Relaxed structures: ScGaSe2Te

In ScGaSe2Te, every Ga atom was replaced by Al or In. Each began in the structure of ScGaSe2Te, and the atoms and the lattice relaxed within its symmetry.

ScInSe2Te (R3m), held on the lattice of ScGaSe2Te, relaxed in PBE+D3(BJ) (VASP):
{"group": "R3m", "cell": {"a": 3.887, "c": 27.787}, "sites": [["In", "3a", 0, 0, 0.4019], ["Sc", "3a", 0, 0, 0.6068], ["Se", "3a", 0, 0, 0.0006], ["Se", "3a", 0, 0, 0.2256], ["Te", "3a", 0, 0, 0.7942]]}
